Crystal record: Y2Sc3BN6 (P3m1)

This crystal was modelled from Y2Sc3GaN6 (P3m1; itself made from ScN by substitution) by replacing Ga by B.

How was it computed?
Structure relaxed by PBEsol in the program VASP. Also run on that structure: r2SCAN (VASP). Relaxed separately: the machine-learned potential SevenNet-l3i5.

Computing times, on virtual CPUs of a shared server
Method | k-points | One run
PBEsol (VASP) | 11×11×2 | 3.3 min on 1 CPU
r2SCAN (VASP) | 11×11×2 | 4.4 min on 2 CPUs
SevenNet-l3i5 | n/a | under 1 s on 1 CPU
One run is the wall time to compute the 12-atom cell from scratch, at fixed geometry with those k-points, plus any analysis of its bands, orbitals and charges, which differs between methods.

A machine-learned potential finds that this structure, once disturbed, distorts and gains at least 402 meV per atom. The density of states is a broadened average over interpolated bands, and can be 20% or more from the value at the Fermi level itself.

Where are the atoms?
The crystal is trigonal (P3m1). Its primitive cell in POSCAR format:
Y2Sc3BN6
1.0
1.5987 -2.769 0
-3.1973 0 0
0 0 -15.2027
N Sc B Y
6 3 1 2
Direct
0.6667 0.3333 0.9053
0 0 0.719
0.3333 0.6667 0.599
0.6667 0.3333 0.4343
0 0 0.2655
0.3333 0.6667 0.0744
0 0 0.9906
0 0 0.5201
0.3333 0.6667 0.3507
0.6667 0.3333 0.6604
0.3333 0.6667 0.8103
0.6667 0.3333 0.1706

What does the calculation predict?
Property | Method and value
Band gap (eV) | PBEsol gives 0.00, r2SCAN gives 0.30
Formation energy (eV/atom) | PBEsol gives −1.337, SevenNet-l3i5 gives −1.162
Volume per atom (Å³) | PBEsol gives 11.22, SevenNet-l3i5 gives 11.61
Density of states within 0.4 eV of E_F (states/eV per atom) | PBEsol gives 0.04

It has no band gap in PBEsol, and the states at the Fermi level are mainly N p, Sc d and Y d.

What is known of its stability?
At 0 K, SevenNet-l3i5 finds it unstable, with imaginary vibration at the zone centre (down to 756i cm⁻¹).